Relaxed structures from a DFT study of interstitial Li in C (Fd-3m)

They can include metastable forms and reference structures, such as a clean host or a free molecule. Learned potentials proposed many of the starting structures, and made any amorphous part.

A periodic cell (C280Li, charge -1), relaxed in r2SCAN:
281
Lattice="0 -7.1195 10.6792 -7.1195 -10.6792 0 10.6792 0 -7.1195" pbc="T T T"
C 4.016 -10.231 -6.668
C 9.345 -1.337 -6.672
C 3.118 -9.343 -5.782
C 4.899 -7.562 -5.78
C 6.676 -5.784 -5.784
C 8.454 -4.006 -5.782
C 8.455 -0.447 -5.782
C 2.226 -10.235 -4.895
C 4.006 -8.454 -4.894
C 5.783 -6.675 -4.897
C 7.564 -4.896 -4.894
C 5.785 -3.113 -4.895
C 9.344 -3.118 -4.891
C 7.565 -1.337 -4.893
C 3.113 -11.126 -4.006
C 1.333 -9.345 -4.006
C 4.893 -9.347 -4.007
C 3.11 -7.564 -4.008
C 6.672 -7.568 -4.011
C 4.881 -5.783 -4.016
C 6.669 -4.007 -4.006
C 4.894 -2.224 -4.004
C 8.454 -2.23 -4.001
C 6.675 -0.446 -4.004
C 2.226 -12.017 -3.114
C 0.445 -10.236 -3.115
C 4.003 -10.236 -3.118
C 2.221 -8.456 -3.117
C 5.78 -8.46 -3.121
C 0.445 -6.673 -3.115
C 3.994 -6.677 -3.123
C 7.556 -6.683 -3.128
C 2.222 -4.892 -3.115
C 5.762 -4.9 -3.136
C 4.003 -3.113 -3.113
C 7.566 -3.124 -3.109
C 5.786 -1.338 -3.113
C 6.64 -5.786 -2.257
C 3.115 -12.905 -2.223
C -2.222 -11.125 -2.224
C 1.334 -11.126 -2.226
C 4.893 -11.127 -2.228
C -0.444 -9.345 -2.225
C 3.109 -9.348 -2.228
C 1.332 -7.565 -2.227
C 4.877 -7.571 -2.236
C -0.444 -5.783 -2.225
C 3.108 -5.786 -2.229
C 1.334 -4.002 -2.225
C 4.891 -4.008 -2.229
C 8.454 -4.02 -2.213
C 3.114 -2.222 -2.224
C 6.677 -2.231 -2.223
C 7.551 -8.481 -1.355
C 5.756 -6.689 -1.356
C 7.535 -4.939 -1.361
C 2.231 -13.797 -1.33
C 0.448 -12.017 -1.336
C 4.01 -12.011 -1.335
C -1.332 -10.236 -1.335
C 2.222 -10.237 -1.337
C 5.781 -10.242 -1.34
C -3.108 -8.453 -1.332
C 0.444 -8.455 -1.335
C 3.993 -8.462 -1.34
C -1.332 -6.673 -1.334
C 2.22 -6.676 -1.337
C 0.445 -4.894 -1.335
C 3.998 -4.898 -1.34
C 2.225 -3.114 -1.335
C 5.791 -3.125 -1.332
C 4.008 -1.337 -1.334
C 8.268 -5.971 -0.627
C 6.61 -7.628 -0.472
C 4.881 -5.792 -0.454
C 3.169 -14.63 -0.43
C 1.342 -12.905 -0.446
C 4.927 -12.872 -0.443
C -3.999 -11.125 -0.445
C -0.442 -11.128 -0.447
C 3.111 -11.128 -0.445
C 4.873 -9.364 -0.448
C -2.22 -9.345 -0.445
C 1.333 -9.346 -0.447
C -3.994 -7.56 -0.44
C -0.444 -7.565 -0.445
C 3.107 -7.568 -0.448
C -2.221 -5.782 -0.443
C 1.333 -5.785 -0.445
C -0.444 -4.004 -0.445
C 3.113 -4.007 -0.447
C 6.687 -4.021 -0.445
C 1.336 -2.224 -0.446
C 4.899 -2.231 -0.447
C 7.475 -6.764 0.335
C 0.464 -13.795 0.442
C 4.055 -13.745 0.438
C -1.33 -12.021 0.442
C 2.229 -12.009 0.447
C 5.803 -11.997 0.444
C -3.109 -10.237 0.445
C 0.446 -10.235 0.444
C 3.995 -10.243 0.443
C -1.332 -8.456 0.445
C 2.221 -8.456 0.444
C 5.748 -8.49 0.436
C -3.11 -6.673 0.447
C 0.444 -6.675 0.445
C 3.996 -6.679 0.441
C -1.333 -4.894 0.447
C 2.222 -4.896 0.444
C 5.776 -4.901 0.437
C 0.445 -3.115 0.445
C 4.004 -3.118 0.442
C 2.227 -1.335 0.444
C -4.876 -8.454 0.459
C 2.476 -15.322 0.609
Li 8.505 -5.733 1.09
C -4.004 -12.907 1.332
C -0.436 -12.907 1.332
C 3.134 -12.879 1.342
C -5.782 -11.126 1.337
C -2.221 -11.132 1.33
C 1.336 -11.122 1.336
C 4.899 -11.118 1.337
C 6.665 -9.353 1.331
C -3.995 -9.345 1.34
C -0.444 -9.346 1.333
C 3.109 -9.346 1.335
C -2.222 -7.565 1.336
C 1.333 -7.565 1.335
C 4.88 -7.577 1.33
C 8.443 -7.604 1.322
C -0.445 -5.785 1.336
C 3.11 -5.786 1.334
C 6.632 -5.798 1.321
C 1.333 -4.006 1.336
C 4.891 -4.007 1.331
C -0.445 -2.227 1.337
C 1.408 -14.603 1.359
C 10.316 -5.711 1.36
C -1.334 -13.793 2.22
C -6.674 -12.017 2.226
C -3.114 -12.018 2.221
C 0.449 -12.01 2.23
C 4.012 -12.001 2.229
C -4.892 -10.237 2.225
C -1.335 -10.241 2.218
C 2.222 -10.231 2.227
C 5.785 -10.234 2.226
C -3.111 -8.459 2.224
C 0.444 -8.454 2.225
C 3.997 -8.456 2.225
C 7.559 -8.464 2.221
C -1.335 -6.676 2.226
C 2.221 -6.674 2.227
C 5.772 -6.681 2.22
C 9.369 -6.692 2.247
C 0.443 -4.896 2.228
C 4.002 -4.896 2.223
C 7.547 -4.873 2.248
C 2.224 -3.117 2.224
C 4.053 -15.561 2.263
C 2.238 -13.748 2.262
C 1.336 -16.462 3.134
C -0.448 -14.676 3.119
C 3.128 -14.67 3.132
C -5.785 -12.907 3.115
C -2.223 -12.906 3.11
C 1.342 -12.874 3.14
C 4.901 -12.897 3.118
C -4.004 -11.131 3.111
C -0.444 -11.123 3.114
C 3.117 -11.114 3.119
C 6.676 -11.123 3.117
C -2.221 -9.359 3.104
C 1.333 -9.341 3.118
C 4.894 -9.341 3.115
C 8.453 -9.347 3.115
C -0.447 -7.568 3.114
C 3.11 -7.563 3.117
C 6.673 -7.565 3.11
C -2.228 -5.789 3.112
C 1.33 -5.785 3.119
C 4.891 -5.786 3.114
C -0.447 -4.008 3.119
C 3.115 -4.006 3.114
C -1.336 -15.573 4.005
C 2.232 -15.565 4.014
C -3.112 -13.795 4.002
C 0.448 -13.784 4.01
C 4.011 -13.787 4.014
C -4.895 -12.018 4.003
C -1.333 -12.015 4.002
C 2.224 -11.995 4.019
C 5.787 -12.011 4.007
C -3.116 -10.245 3.997
C 0.444 -10.231 4.008
C 4.004 -10.228 4.007
C 7.566 -10.235 4.007
C -1.34 -8.475 3.985
C 5.784 -8.452 4.004
C 2.221 -8.449 4.009
C 0.436 -6.671 4.012
C 4.002 -6.673 4.006
C 7.563 -6.676 4.009
C -1.339 -4.899 4.011
C 2.224 -4.893 4.006
C 0.445 -3.116 4.007
C -0.446 -16.463 4.896
C -2.224 -14.683 4.895
C 1.336 -14.679 4.897
C -4 -12.905 4.892
C -0.444 -12.901 4.897
C 3.113 -12.896 4.898
C -2.223 -11.127 4.89
C 1.337 -11.113 4.904
C 4.894 -11.12 4.895
C -4.01 -9.359 4.883
C -0.448 -9.343 4.893
C 3.113 -9.338 4.898
C 6.674 -9.343 4.894
C -2.226 -7.596 4.863
C 1.33 -7.559 4.899
C 4.894 -7.562 4.895
C -0.46 -5.783 4.906
C 3.114 -5.782 4.896
C 1.337 -4.004 4.898
C -3.113 -15.572 5.785
C 0.445 -15.573 5.785
C -4.886 -13.787 5.785
C -1.334 -13.792 5.785
C 2.223 -13.79 5.785
C -3.11 -12.014 5.782
C 0.445 -12.009 5.788
C 3.998 -12.011 5.781
C -1.335 -10.236 5.781
C 2.222 -10.224 5.791
C 4.005 -8.45 5.787
C 0.438 -8.445 5.79
C -1.378 -6.702 5.759
C 2.225 -6.668 5.787
C 5.785 -6.674 5.786
C 0.445 -4.886 5.791
C -2.223 -16.462 6.675
C -3.998 -14.679 6.676
C -0.445 -14.683 6.675
C -2.222 -12.902 6.674
C 1.333 -12.901 6.675
C -3.996 -11.118 6.673
C -0.445 -11.121 6.676
C 3.112 -11.119 6.676
C -2.227 -9.351 6.666
C 1.332 -9.334 6.679
C 3.115 -7.559 6.676
C -0.458 -7.548 6.677
C 1.338 -5.773 6.675
C -3.112 -17.352 7.566
C -4.883 -15.565 7.568
C -1.333 -15.573 7.565
C -3.108 -13.789 7.566
C -1.333 -12.012 7.565
C -3.111 -10.233 7.561
C 0.446 -10.231 7.566
C -1.335 -8.459 7.558
C 2.224 -8.447 7.568
C 0.448 -6.652 7.565
C -3.998 -16.459 8.457
C -5.757 -14.663 8.462
C -2.221 -14.682 8.455
C -3.993 -12.895 8.457
C -2.221 -11.121 8.454
C -0.444 -9.344 8.453
C 1.335 -7.552 8.455
C -4.878 -13.784 9.349
C -3.108 -12.01 9.346
C -1.332 -10.234 9.344
C 0.449 -8.451 9.342
C -4.886 -17.349 9.351
C -0.435 -7.567 10.24
C -5.754 -16.457 10.261

A periodic cell (C280Li, atomic moments summing to 0.6 μB), relaxed in r2SCAN:
281
Lattice="0 -7.1195 10.6792 -7.1195 -10.6792 0 10.6792 0 -7.1195" pbc="T T T"
C 4.015 -10.233 -6.667
C 9.346 -1.34 -6.67
C 3.118 -9.344 -5.78
C 4.898 -7.562 -5.782
C 6.675 -5.784 -5.784
C 8.454 -4.006 -5.783
C 8.455 -0.448 -5.781
C 2.226 -10.236 -4.894
C 4.006 -8.454 -4.894
C 5.783 -6.675 -4.896
C 7.564 -4.897 -4.894
C 5.785 -3.114 -4.894
C 9.344 -3.118 -4.892
C 7.565 -1.338 -4.893
C 3.114 -11.126 -4.005
C 1.334 -9.345 -4.005
C 4.893 -9.347 -4.007
C 3.111 -7.564 -4.008
C 6.672 -7.569 -4.01
C 4.887 -5.783 -4.012
C 6.672 -4.007 -4.007
C 4.895 -2.224 -4.004
C 8.454 -2.229 -4.002
C 6.675 -0.446 -4.004
C 2.225 -12.016 -3.115
C 0.445 -10.235 -3.115
C 4.003 -10.236 -3.117
C 2.222 -8.455 -3.117
C 5.78 -8.46 -3.121
C 0.444 -6.674 -3.115
C 3.996 -6.676 -3.122
C 7.557 -6.683 -3.126
C 2.223 -4.893 -3.115
C 5.77 -4.898 -3.128
C 4.005 -3.113 -3.114
C 7.565 -3.121 -3.111
C 5.786 -1.337 -3.114
C 6.648 -5.787 -2.251
C 3.114 -12.904 -2.226
C -2.223 -11.125 -2.225
C 1.334 -11.125 -2.226
C 4.892 -11.128 -2.228
C -0.445 -9.345 -2.225
C 3.109 -9.347 -2.228
C 1.333 -7.565 -2.226
C 4.88 -7.57 -2.236
C -0.445 -5.784 -2.225
C 3.11 -5.785 -2.228
C 1.334 -4.004 -2.225
C 4.892 -4.007 -2.227
C 8.454 -4.015 -2.219
C 3.115 -2.224 -2.225
C 6.676 -2.228 -2.224
C 7.553 -8.477 -1.354
C 5.761 -6.686 -1.354
C 7.54 -4.923 -1.358
C 2.23 -13.792 -1.333
C 0.447 -12.015 -1.336
C 4.007 -12.013 -1.336
C -1.333 -10.235 -1.335
C 2.222 -10.236 -1.336
C 5.78 -10.241 -1.34
C -3.111 -8.454 -1.334
C 0.444 -8.455 -1.336
C 3.995 -8.46 -1.34
C -1.334 -6.674 -1.335
C 2.222 -6.676 -1.337
C 0.445 -4.895 -1.335
C 3.999 -4.896 -1.339
C 2.225 -3.115 -1.336
C 5.788 -3.12 -1.333
C 4.008 -1.336 -1.335
C 8.32 -5.919 -0.588
C 6.622 -7.617 -0.473
C 4.883 -5.79 -0.454
C 3.161 -14.638 -0.441
C 1.34 -12.9 -0.447
C 4.916 -12.884 -0.444
C -4.001 -11.126 -0.446
C -0.443 -11.125 -0.447
C 3.113 -11.124 -0.446
C 4.879 -9.358 -0.448
C -2.222 -9.344 -0.446
C 1.333 -9.345 -0.446
C -3.997 -7.562 -0.441
C -0.445 -7.565 -0.445
C 3.109 -7.567 -0.448
C -2.223 -5.784 -0.444
C 1.333 -5.786 -0.446
C -0.445 -4.006 -0.445
C 3.112 -4.005 -0.446
C 6.681 -4.015 -0.446
C 1.336 -2.227 -0.445
C 4.897 -2.227 -0.446
C 0.456 -13.788 0.442
C 4.044 -13.756 0.442
C -1.333 -12.015 0.444
C 2.229 -12.009 0.446
C 5.797 -12.004 0.443
C -3.112 -10.236 0.443
C 0.444 -10.235 0.444
C 3.998 -10.239 0.444
C -1.334 -8.455 0.444
C 2.221 -8.455 0.444
C 5.757 -8.48 0.438
C 7.484 -6.755 0.357
C -3.111 -6.674 0.447
C 0.444 -6.675 0.445
C 3.997 -6.678 0.442
C -1.334 -4.896 0.446
C 2.223 -4.896 0.444
C 5.772 -4.895 0.437
C 0.445 -3.117 0.445
C 4.003 -3.115 0.443
C 2.227 -1.336 0.444
C -4.883 -8.454 0.454
C 9.533 -4.705 0.543
Li 8.481 -5.757 1.184
C -4.006 -12.906 1.334
C -0.442 -12.902 1.333
C 3.131 -12.883 1.34
C -5.782 -11.127 1.337
C -2.224 -11.126 1.332
C 1.336 -11.121 1.335
C 4.898 -11.12 1.335
C 6.667 -9.352 1.331
C -3.998 -9.346 1.337
C -0.445 -9.345 1.333
C 3.11 -9.345 1.335
C -2.223 -7.566 1.335
C 1.333 -7.565 1.335
C 4.882 -7.573 1.331
C 8.446 -7.612 1.324
C -0.445 -5.785 1.335
C 3.11 -5.786 1.334
C 6.625 -5.794 1.323
C 1.334 -4.007 1.335
C 4.889 -4.004 1.332
C -0.445 -2.229 1.338
C 1.382 -14.609 1.353
C 10.309 -5.737 1.353
C -1.337 -13.79 2.221
C -6.674 -12.017 2.226
C -3.115 -12.017 2.222
C 0.447 -12.009 2.227
C 4.011 -12.003 2.229
C -4.893 -10.237 2.224
C -1.335 -10.238 2.22
C 2.224 -10.232 2.227
C 5.785 -10.235 2.225
C -3.113 -8.459 2.223
C 0.444 -8.454 2.225
C 3.999 -8.456 2.226
C 7.559 -8.467 2.225
C -1.336 -6.676 2.225
C 2.222 -6.675 2.226
C 5.77 -6.68 2.225
C 0.443 -4.896 2.226
C 4.001 -4.895 2.223
C 2.223 -3.117 2.224
C 4.045 -15.562 2.254
C 2.237 -13.754 2.254
C 9.38 -6.701 2.257
C 7.538 -4.86 2.257
C 1.336 -16.462 3.145
C -0.455 -14.67 3.125
C 3.126 -14.672 3.127
C -5.785 -12.907 3.115
C -2.226 -12.905 3.112
C 1.339 -12.882 3.132
C 4.9 -12.898 3.117
C -4.005 -11.129 3.11
C -0.445 -11.123 3.114
C 3.117 -11.116 3.119
C 6.676 -11.124 3.116
C -2.224 -9.353 3.107
C 1.334 -9.342 3.116
C 4.894 -9.343 3.115
C 8.455 -9.35 3.117
C -0.447 -7.566 3.114
C 3.111 -7.564 3.116
C 6.673 -7.565 3.112
C -2.228 -5.788 3.114
C 1.331 -5.785 3.116
C 4.888 -5.785 3.116
C -0.447 -4.008 3.117
C 3.113 -4.006 3.113
C -1.339 -15.573 4.008
C 2.232 -15.566 4.015
C -3.115 -13.795 4.003
C 0.447 -13.785 4.011
C 4.01 -13.787 4.011
C -4.895 -12.017 4.002
C -1.334 -12.015 4.003
C 2.225 -12.001 4.015
C 5.787 -12.012 4.007
C -3.116 -10.243 3.997
C 0.445 -10.232 4.006
C 4.005 -10.229 4.007
C 7.565 -10.236 4.007
C -1.338 -8.469 3.991
C 2.222 -8.451 4.007
C 5.785 -8.453 4.004
C 0.44 -6.673 4.009
C 4.002 -6.674 4.007
C 7.562 -6.678 4.012
C -1.337 -4.898 4.008
C 2.225 -4.894 4.004
C 0.445 -3.117 4.005
C -0.447 -16.463 4.897
C -2.227 -14.683 4.896
C 1.335 -14.679 4.899
C -4.003 -12.905 4.892
C -0.445 -12.901 4.897
C 3.115 -12.897 4.898
C -2.225 -11.128 4.891
C 1.335 -11.116 4.9
C 4.895 -11.121 4.895
C -4.01 -9.358 4.884
C -0.447 -9.345 4.893
C 3.114 -9.339 4.897
C 6.674 -9.344 4.895
C -2.228 -7.591 4.868
C 1.331 -7.561 4.897
C 4.894 -7.563 4.895
C -0.455 -5.785 4.901
C 3.114 -5.783 4.895
C 1.337 -4.005 4.894
C -3.114 -15.573 5.786
C 0.444 -15.573 5.786
C -4.889 -13.791 5.784
C -1.334 -13.794 5.785
C 2.223 -13.79 5.785
C -3.113 -12.015 5.782
C 0.445 -12.012 5.786
C 4.002 -12.011 5.783
C -1.335 -10.238 5.781
C 2.224 -10.229 5.788
C 4.005 -8.452 5.786
C 0.441 -8.45 5.787
C -1.363 -6.699 5.762
C 2.226 -6.671 5.785
C 5.784 -6.674 5.786
C 0.448 -4.889 5.786
C -2.224 -16.463 6.676
C -4 -14.681 6.675
C -0.445 -14.683 6.675
C -2.223 -12.903 6.674
C 1.333 -12.902 6.676
C -4.001 -11.122 6.672
C -0.444 -11.124 6.674
C 3.113 -11.121 6.676
C -2.229 -9.353 6.666
C 1.333 -9.34 6.676
C -0.455 -7.557 6.675
C 3.115 -7.561 6.675
C 1.34 -5.778 6.673
C -3.112 -17.353 7.566
C -4.887 -15.568 7.566
C -1.334 -15.574 7.565
C -3.11 -13.792 7.565
C -1.333 -12.014 7.564
C -3.114 -10.237 7.561
C 0.446 -10.235 7.564
C -1.334 -8.466 7.557
C 2.226 -8.452 7.565
C 0.453 -6.662 7.562
C -4 -16.462 8.455
C -5.763 -14.668 8.46
C -2.222 -14.683 8.455
C -3.996 -12.899 8.456
C -2.223 -11.124 8.454
C -0.443 -9.348 8.453
C 1.338 -7.56 8.454
C -4.888 -17.352 9.347
C -4.882 -13.787 9.349
C -3.111 -12.012 9.345
C -1.333 -10.236 9.344
C 0.451 -8.457 9.342
C -0.431 -7.574 10.245
C -5.763 -16.46 10.252

A periodic cell (C128Li, charge +1), relaxed in HSE06:
129
Lattice="7.1195 -7.1195 0 7.1195 0 7.1195 0 -7.1195 7.1195" pbc="T T T"
C 6.678 -5.786 1.341
C 4.895 -4.002 1.341
C 3.115 -2.225 1.335
C 1.336 -0.446 1.335
C 7.563 -8.454 2.226
C 5.784 -6.675 2.228
C 4.004 -4.895 2.228
C 2.225 -3.116 2.226
C 6.675 -7.564 3.116
C 4.895 -5.785 3.116
C 8.449 -5.786 3.112
C 3.116 -4.006 3.116
C 6.674 -4.006 3.116
C 1.336 -2.225 3.114
C 4.895 -2.231 3.112
C 3.095 -0.466 3.094
C 7.571 -10.228 4.004
C 5.784 -8.451 4.005
C 9.337 -8.462 4.004
C 4.004 -6.675 4.005
C 7.56 -6.675 4.005
C 2.227 -4.895 4.005
C 5.783 -4.896 4.005
C 4.004 -3.118 4.005
C 6.678 -9.339 4.894
C 4.895 -7.564 4.895
C 8.449 -7.568 4.894
C 3.117 -5.785 4.895
C 6.673 -5.785 4.895
C 10.181 -5.785 4.895
C 1.342 -4.002 4.894
C 4.895 -4.007 4.895
C 8.449 -4.002 4.896
C 3.112 -2.231 4.894
C 6.678 -2.231 4.896
C 4.895 -0.498 4.896
C 7.577 -12.009 5.79
C 5.789 -10.221 5.789
C 9.344 -10.235 5.785
C 4.003 -8.452 5.785
C 7.562 -8.454 5.785
C 11.117 -8.469 5.79
C 2.227 -6.675 5.785
C 5.783 -6.675 5.784
C 9.329 -6.681 5.79
C 4.004 -4.896 5.784
C 7.56 -4.895 5.785
C 5.784 -3.119 5.785
C 6.676 -11.124 6.675
C 4.895 -9.339 6.677
C 8.455 -9.345 6.674
C 3.116 -7.564 6.674
C 6.674 -7.564 6.674
C 10.233 -7.566 6.676
C 1.341 -5.786 6.678
C 4.895 -5.785 6.673
C 8.449 -5.784 6.678
C 12.015 -5.787 6.727
C 3.116 -4.006 6.673
C 6.675 -4.006 6.674
C 10.215 -3.985 6.695
C 4.896 -2.232 6.678
C 8.455 -2.225 6.676
C 6.696 -0.466 6.696
C 7.571 -13.795 7.572
C 5.789 -12.01 7.579
C 9.344 -12.014 7.564
C 4.003 -10.228 7.571
C 7.564 -10.234 7.566
C 11.122 -10.235 7.564
C 2.225 -8.454 7.564
C 5.784 -8.454 7.564
C 9.342 -8.456 7.566
C 12.903 -8.462 7.572
C 4.004 -6.675 7.561
C 7.562 -6.676 7.564
C 11.117 -6.681 7.579
C 5.784 -4.895 7.561
C 9.337 -4.895 7.572
C 7.563 -3.116 7.564
C 4.894 -7.568 8.449
C 3.112 -5.786 8.448
C 6.678 -5.784 8.449
C 4.896 -4.002 8.448
C 8.455 -11.125 8.454
C 6.675 -9.345 8.454
C 10.235 -9.345 8.455
C 8.455 -7.565 8.455
C 12.016 -7.568 8.461
C 10.232 -5.785 8.461
C 8.456 -4.004 8.455
C 6.677 -2.225 8.454
C 9.337 -13.795 9.338
C 7.562 -12.014 9.345
C 11.117 -12.009 9.33
C 5.784 -10.235 9.345
C 9.342 -10.234 9.343
C 12.904 -10.227 9.337
C 4.003 -8.461 9.338
C 7.564 -8.456 9.344
C 11.122 -8.454 9.345
C 5.788 -6.68 9.33
C 9.344 -6.676 9.345
C 7.571 -4.894 9.337
C 10.233 -11.124 10.233
C 8.455 -9.345 10.235
C 12.016 -9.339 10.231
C 6.676 -7.565 10.234
C 10.236 -7.564 10.235
C 4.895 -5.784 10.181
C 8.461 -5.784 10.231
C 6.696 -3.984 10.214
C 11.074 -13.842 11.076
C 9.329 -12.009 11.119
C 12.952 -11.964 11.074
C 7.563 -10.235 11.124
C 11.117 -10.221 11.118
C 5.789 -8.469 11.12
C 9.343 -8.454 11.123
C 7.578 -6.68 11.119
Li 12.014 -12.905 12.014
C 12.015 -11.073 12.013
C 10.232 -9.339 12.015
C 8.461 -7.568 12.015
C 6.727 -5.785 12.014
C 9.337 -10.228 12.905
C 7.571 -8.462 12.905
C 12.953 -13.844 12.955
C 11.075 -11.967 12.952

A periodic cell (C128Li, net moment 1 μB), relaxed in HSE06:
129
Lattice="7.1195 -7.1195 0 7.1195 0 7.1195 0 -7.1195 7.1195" pbc="T T T"
C 6.676 -5.785 1.338
C 4.896 -4.005 1.338
C 3.112 -2.234 1.329
C 1.326 -0.45 1.328
C 7.561 -8.456 2.225
C 5.784 -6.674 2.227
C 4.004 -4.895 2.226
C 2.224 -3.118 2.225
C 6.674 -7.564 3.115
C 4.894 -5.785 3.116
C 8.448 -5.788 3.112
C 3.116 -4.007 3.116
C 6.673 -4.006 3.115
C 1.341 -2.221 3.117
C 4.892 -2.234 3.112
C 3.07 -0.491 3.093
C 7.591 -10.207 4.002
C 9.329 -8.469 4
C 5.787 -8.449 4.007
C 4.005 -6.674 4.007
C 7.56 -6.675 4.005
C 2.228 -4.893 4.008
C 5.783 -4.896 4.006
C 4.002 -3.119 4.005
C 6.686 -9.328 4.901
C 4.895 -7.564 4.896
C 8.45 -7.568 4.894
C 3.117 -5.785 4.896
C 6.673 -5.787 4.896
C 10.191 -5.795 4.887
C 1.352 -3.994 4.9
C 4.894 -4.008 4.895
C 8.45 -4.005 4.895
C 3.113 -2.23 4.895
C 6.674 -2.23 4.895
C 4.886 -0.49 4.888
C 7.595 -12.006 5.809
C 5.793 -10.202 5.811
C 9.351 -10.232 5.791
C 4.004 -8.454 5.787
C 11.119 -8.467 5.789
C 7.566 -8.447 5.79
C 2.224 -6.673 5.786
C 5.782 -6.675 5.787
C 9.33 -6.679 5.789
C 4.004 -4.896 5.787
C 7.559 -4.896 5.785
C 5.783 -3.121 5.786
C 6.683 -11.117 6.688
C 4.901 -9.333 6.685
C 8.458 -9.341 6.679
C 3.113 -7.567 6.67
C 6.674 -7.563 6.679
C 10.235 -7.565 6.675
C 1.346 -5.779 6.683
C 4.894 -5.788 6.674
C 8.447 -5.785 6.68
C 12.014 -5.785 6.702
C 3.118 -4.007 6.68
C 6.673 -4.008 6.678
C 10.225 -3.995 6.684
C 4.896 -2.233 6.68
C 8.453 -2.228 6.671
C 6.685 -0.457 6.682
C 7.565 -13.794 7.565
C 5.787 -12.011 7.573
C 9.341 -12.019 7.564
C 4.005 -10.232 7.566
C 7.569 -10.23 7.575
C 11.127 -10.241 7.573
C 2.22 -8.458 7.559
C 5.779 -8.458 7.563
C 9.344 -8.454 7.569
C 12.901 -8.458 7.569
C 3.998 -6.68 7.557
C 7.557 -6.672 7.572
C 11.121 -6.677 7.572
C 5.781 -4.898 7.568
C 9.34 -4.897 7.57
C 7.562 -3.117 7.565
C 4.892 -7.585 8.436
C 3.097 -5.786 8.438
C 8.457 -11.126 8.459
C 6.675 -9.342 8.458
C 10.237 -9.347 8.458
C 8.452 -7.564 8.458
C 12.013 -7.566 8.46
C 6.664 -5.785 8.463
C 10.233 -5.787 8.46
C 4.897 -4.016 8.464
C 8.454 -4.008 8.455
C 6.673 -2.227 8.454
C 9.324 -13.803 9.331
C 7.563 -12.016 9.346
C 11.103 -12.04 9.326
C 5.783 -10.235 9.345
C 9.347 -10.237 9.35
C 12.906 -10.232 9.348
C 3.995 -8.474 9.332
C 11.124 -8.456 9.348
C 5.757 -6.699 9.324
C 9.341 -6.675 9.347
C 7.564 -4.893 9.348
C 7.561 -8.452 9.351
C 4.766 -5.92 10.096
C 10.242 -11.135 10.238
C 8.454 -9.347 10.238
C 12.018 -9.341 10.236
C 6.665 -7.559 10.237
C 10.237 -7.563 10.236
C 8.459 -5.781 10.234
C 6.716 -3.962 10.237
C 11.049 -13.871 11.043
C 9.333 -12.015 11.123
C 7.561 -10.237 11.126
C 11.133 -10.231 11.124
C 5.782 -8.465 11.121
C 9.343 -8.454 11.124
C 7.567 -6.664 11.122
C 13.085 -11.825 11.225
Li 12.041 -12.876 11.867
C 12.059 -11.054 12.034
C 10.237 -9.342 12.012
C 8.456 -7.562 12.012
C 6.742 -5.743 12.032
C 12.935 -13.821 12.935
C 11.096 -11.983 12.933
C 9.341 -10.232 12.901
C 7.566 -8.458 12.901
